Relaxed structures: In2Ge2O7

In In2Ge2O7, a fraction x of the In atoms was replaced by Ga. Every composition used one cell of 22 atoms with 4 of these sites, and the atoms and the lattice relaxed.

In3GaGe4O14 (R-3m), unstable to distortion according to a learned potential, relaxed in r2SCAN+D3(BJ) (our DFT code):
{"group": "R-3m", "cell": {"a": 6.836, "c": 16.605}, "sites": [["Ga", "3b", 0, 0, 0.5], ["Ge", "3a", 0, 0, 0], ["Ge", "9d", 0, 0.5, 0.5], ["In", "9e", 0, 0.5, 0], ["O", "6c", 0, 0, 0.3852], ["O", "18h", 0.0582, 0.5291, 0.6106], ["O", "18h", 0.0598, 0.5299, 0.8585]]}

InGaGe2O7 (Imma), unstable to distortion according to a learned potential, relaxed in PBEsol (our DFT code):
{"group": "Imma", "cell": {"a": 6.782, "b": 6.786, "c": 9.655}, "sites": [["Ga", "4b", 0, 0, 0.5], ["Ge", "4a", 0, 0, 0], ["Ge", "4d", 0.25, 0.25, 0.75], ["In", "4c", 0.25, 0.25, 0.25], ["O", "4e", 0, 0.25, 0.0844], ["O", "4e", 0, 0.25, 0.3946], ["O", "4e", 0, 0.25, 0.6737], ["O", "16j", 0.2117, 0.0442, 0.8776]]}

InGaGe2O7 (Imma), unstable to distortion according to a learned potential, relaxed in r2SCAN (our DFT code):
{"group": "Imma", "cell": {"a": 6.764, "b": 6.766, "c": 9.633}, "sites": [["Ga", "4b", 0, 0, 0.5], ["Ge", "4a", 0, 0, 0], ["Ge", "4d", 0.25, 0.25, 0.75], ["In", "4c", 0.25, 0.25, 0.25], ["O", "4e", 0, 0.25, 0.0836], ["O", "4e", 0, 0.25, 0.3954], ["O", "4e", 0, 0.25, 0.6754], ["O", "16j", 0.2107, 0.045, 0.8776]]}

InGaGe2O7 (Imma), unstable to distortion according to a learned potential, relaxed in r2SCAN+D3(BJ) (our DFT code):
{"group": "Imma", "cell": {"a": 6.746, "b": 6.75, "c": 9.609}, "sites": [["Ga", "4b", 0, 0, 0.5], ["Ge", "4a", 0, 0, 0], ["Ge", "4d", 0.25, 0.25, 0.75], ["In", "4c", 0.25, 0.25, 0.25], ["O", "4e", 0, 0.25, 0.0837], ["O", "4e", 0, 0.25, 0.3955], ["O", "4e", 0, 0.25, 0.6753], ["O", "16j", 0.2109, 0.0449, 0.8776]]}

InGaGe2O7 (Imma), unstable to distortion according to a learned potential, relaxed in LDA (CP2K):
{"group": "Imma", "cell": {"a": 6.705, "b": 6.727, "c": 9.563}, "sites": [["Ga", "4b", 0, 0, 0.5], ["Ge", "4a", 0, 0, 0], ["Ge", "4d", 0.25, 0.25, 0.75], ["In", "4c", 0.25, 0.25, 0.25], ["O", "4e", 0, 0.25, 0.0833], ["O", "4e", 0, 0.25, 0.3948], ["O", "4e", 0, 0.25, 0.6747], ["O", "16j", 0.2111, 0.0451, 0.8777]]}

InGa3Ge4O14 (R-3m), unstable to distortion according to a learned potential, relaxed in PBEsol (our DFT code):
{"group": "R-3m", "cell": {"a": 6.766, "c": 16.434}, "sites": [["Ga", "9e", 0, 0.5, 0], ["Ge", "3a", 0, 0, 0], ["Ge", "9d", 0, 0.5, 0.5], ["In", "3b", 0, 0, 0.5], ["O", "6c", 0, 0, 0.3656], ["O", "18h", 0.0554, 0.5277, 0.8649], ["O", "18h", 0.0583, 0.5291, 0.6108]]}

InGa3Ge4O14 (R-3m), unstable to distortion according to a learned potential, relaxed in r2SCAN (our DFT code):
{"group": "R-3m", "cell": {"a": 6.752, "c": 16.362}, "sites": [["Ga", "9e", 0, 0.5, 0], ["Ge", "3a", 0, 0, 0], ["Ge", "9d", 0, 0.5, 0.5], ["In", "3b", 0, 0, 0.5], ["O", "6c", 0, 0, 0.3651], ["O", "18h", 0.0562, 0.5281, 0.8649], ["O", "18h", 0.0603, 0.5302, 0.6103]]}

InGa3Ge4O14 (R-3m), unstable to distortion according to a learned potential, relaxed in r2SCAN+D3(BJ) (our DFT code):
{"group": "R-3m", "cell": {"a": 6.735, "c": 16.323}, "sites": [["Ga", "9e", 0, 0.5, 0], ["Ge", "3a", 0, 0, 0], ["Ge", "9d", 0, 0.5, 0.5], ["In", "3b", 0, 0, 0.5], ["O", "6c", 0, 0, 0.3651], ["O", "18h", 0.0561, 0.5281, 0.8649], ["O", "18h", 0.0601, 0.53, 0.6104]]}

Ga2Ge2O7 (Fd-3m), unstable to distortion according to a learned potential, relaxed in HSE06 (our DFT code):
{"group": "Fd-3m", "origin": 2, "cell": {"a": 9.419}, "sites": [["Ga", "16c", 0, 0, 0], ["Ge", "16d", 0, 0, 0.5], ["O", "8a", 0.125, 0.125, 0.125], ["O", "48f", 0.0855, 0.375, 0.875]]}

Ga2Ge2O7 (Fd-3m), unstable to distortion according to a learned potential, relaxed in PBEsol (our DFT code):
{"group": "Fd-3m", "origin": 2, "cell": {"a": 9.468}, "sites": [["Ga", "16c", 0, 0, 0], ["Ge", "16d", 0, 0, 0.5], ["O", "8a", 0.125, 0.125, 0.125], ["O", "48f", 0.0864, 0.375, 0.875]]}

Ga2Ge2O7 (Fd-3m), unstable to distortion according to a learned potential, relaxed in r2SCAN (our DFT code):
{"group": "Fd-3m", "origin": 2, "cell": {"a": 9.44}, "sites": [["Ga", "16c", 0, 0, 0], ["Ge", "16d", 0, 0, 0.5], ["O", "8a", 0.125, 0.125, 0.125], ["O", "48f", 0.0854, 0.375, 0.875]]}

Ga2Ge2O7 (Fd-3m), unstable to distortion according to a learned potential, relaxed in r2SCAN+D3(BJ) (our DFT code):
{"group": "Fd-3m", "origin": 2, "cell": {"a": 9.417}, "sites": [["Ga", "16c", 0, 0, 0], ["Ge", "16d", 0, 0, 0.5], ["O", "8a", 0.125, 0.125, 0.125], ["O", "48f", 0.0855, 0.375, 0.875]]}

Ga2Ge2O7 (Fd-3m), unstable to distortion according to a learned potential, relaxed in LDA (CP2K):
{"group": "Fd-3m", "origin": 2, "cell": {"a": 9.369}, "sites": [["Ga", "16c", 0, 0, 0], ["Ge", "16d", 0, 0, 0.5], ["O", "8a", 0.125, 0.125, 0.125], ["O", "48f", 0.0853, 0.375, 0.875]]}
